Relaxed structures: ScRu

Hydrostatic pressure was applied to ScRu. The atoms and the lattice relaxed at each pressure.

ScRu (Pm-3m), relaxed in TPSS (VASP):
{"group": "Pm-3m", "cell": {"a": 3.191}, "sites": [["Ru", "1a", 0, 0, 0], ["Sc", "1b", 0.5, 0.5, 0.5]]}

ScRu (Pm-3m), at 4 GPa, relaxed in PBEsol (VASP):
{"group": "Pm-3m", "cell": {"a": 3.144}, "sites": [["Ru", "1a", 0, 0, 0], ["Sc", "1b", 0.5, 0.5, 0.5]]}

ScRu (Pm-3m), at 4 GPa, relaxed in PBE (Quantum ESPRESSO):
{"group": "Pm-3m", "cell": {"a": 3.181}, "sites": [["Ru", "1a", 0, 0, 0], ["Sc", "1b", 0.5, 0.5, 0.5]]}

ScRu (Pm-3m), at 4 GPa, relaxed in TPSS (VASP):
{"group": "Pm-3m", "cell": {"a": 3.165}, "sites": [["Ru", "1a", 0, 0, 0], ["Sc", "1b", 0.5, 0.5, 0.5]]}

ScRu (Pm-3m), at 8 GPa, relaxed in PBEsol (VASP):
{"group": "Pm-3m", "cell": {"a": 3.12}, "sites": [["Ru", "1a", 0, 0, 0], ["Sc", "1b", 0.5, 0.5, 0.5]]}

ScRu (Pm-3m), at 8 GPa, relaxed in PBE (Quantum ESPRESSO):
{"group": "Pm-3m", "cell": {"a": 3.155}, "sites": [["Ru", "1a", 0, 0, 0], ["Sc", "1b", 0.5, 0.5, 0.5]]}

ScRu (Pm-3m), at 8 GPa, relaxed in TPSS (VASP):
{"group": "Pm-3m", "cell": {"a": 3.141}, "sites": [["Ru", "1a", 0, 0, 0], ["Sc", "1b", 0.5, 0.5, 0.5]]}

ScRu (Pm-3m), at 12 GPa, relaxed in PBEsol (VASP):
{"group": "Pm-3m", "cell": {"a": 3.099}, "sites": [["Ru", "1a", 0, 0, 0], ["Sc", "1b", 0.5, 0.5, 0.5]]}

ScRu (Pm-3m), at 12 GPa, relaxed in PBE (Quantum ESPRESSO):
{"group": "Pm-3m", "cell": {"a": 3.132}, "sites": [["Ru", "1a", 0, 0, 0], ["Sc", "1b", 0.5, 0.5, 0.5]]}

ScRu (Pm-3m), at 12 GPa, relaxed in TPSS (VASP):
{"group": "Pm-3m", "cell": {"a": 3.12}, "sites": [["Ru", "1a", 0, 0, 0], ["Sc", "1b", 0.5, 0.5, 0.5]]}

ScRu (Pm-3m), at 16 GPa, relaxed in PBEsol (VASP):
{"group": "Pm-3m", "cell": {"a": 3.08}, "sites": [["Ru", "1a", 0, 0, 0], ["Sc", "1b", 0.5, 0.5, 0.5]]}

ScRu (Pm-3m), at 16 GPa, relaxed in PBE (Quantum ESPRESSO):
{"group": "Pm-3m", "cell": {"a": 3.111}, "sites": [["Ru", "1a", 0, 0, 0], ["Sc", "1b", 0.5, 0.5, 0.5]]}

ScRu (Pm-3m), at 16 GPa, relaxed in TPSS (VASP):
{"group": "Pm-3m", "cell": {"a": 3.1}, "sites": [["Ru", "1a", 0, 0, 0], ["Sc", "1b", 0.5, 0.5, 0.5]]}
